Tetragonal Ir3Ga from first principles

This crystal was built from Ir3Zn (P4/mmm) by replacing Zn by Ga.

How was it computed?
We optimised the atoms and lattice with plane-wave r2SCAN in our DFT code, keeping the symmetry. For comparison we relaxed it with PBEsol (our DFT code).

Computing times, on virtual CPUs of a shared AMD EPYC server
Method | k-points | One run
r2SCAN (our DFT code) | 13×13×5 | 25 s on 1 CPU
PBEsol (our DFT code) | 13×13×5 | 20 s on 1 CPU
v2-sregTM (VASP) | 13×13×5 | not given
SCAN (GPAW) | 13×13×5 | not given
HSE06 (our DFT code) | 11×11×4 | 50 s on 2 CPUs
MN12-SX (VASP) | 12×12×4 | not given
One run is the wall time to compute the 4-atom cell from scratch, at fixed geometry with those k-points, plus any analysis of its bands, orbitals and charges, which differs between methods. MN12-SX (VASP) takes its exact exchange from every second k-point along each axis.

The plasma energy is the unscreened one, from the bands' slopes on the Fermi surface, which was sampled on a fine grid of its own, and not on the k-mesh. It is not the plasmon's energy, which is shifted by transitions between bands. Among metals that have been measured, Drude fits to optical data mostly come within 10% of such values for simple and noble metals. They are up to about 40% lower for transition metals and their compounds, and lower still for strongly correlated ones. The mean over directions is a root mean square. Spin-orbit coupling can matter with Ir: in tests on metals with 5d elements, it lowered the plasma energy by 5% typically and 17% at most. The resistivity is only the part that phonons cause in a perfect, ordered crystal, by the Boltzmann equation with harmonic phonons and no thermal expansion. In tests, half of 74 compounds measured 1.1 to 2 times r2SCAN's value, or 1.2 to 2.1 times PBEsol's, in part from their defects. A quarter measured more, carbides often several times as much, and a few about a third less than was computed. Spin-orbit coupling is left out, and can matter with Ir: in tests with Ta, W, Re, Ir and Pt, leaving it out put the resistivity 4 to 36% low. The mean over directions is the inverse of the mean conductivity, and is near a polycrystal's value.

Where are the atoms?
Tetragonal, P4/mmm (No. 123), with a = 2.755 Å, c = 7.456 Å
Ga 1b (0, 0, 1/2)
Ir 1a (0, 0, 0), 2h (1/2, 1/2, 0.253)

What does the calculation predict?
Method | Formation energy (eV/atom) | Volume per atom (Å³) | Resistivity from phonons at 300 K (mean over directions), in μΩ cm | Drude plasma energy (mean over directions), in eV
r2SCAN | −0.116 | 14.15 | 15.1 | 6.27
PBEsol | −0.101 | 14.01 | 14.4 | 6.23

It has no band gap in r2SCAN, and the states at the Fermi level are mainly Ir d. It has none in HSE06 or MN12-SX either.

What is known of its stability?
At 0 K, r2SCAN finds no imaginary vibration in a supercell of 200 atoms.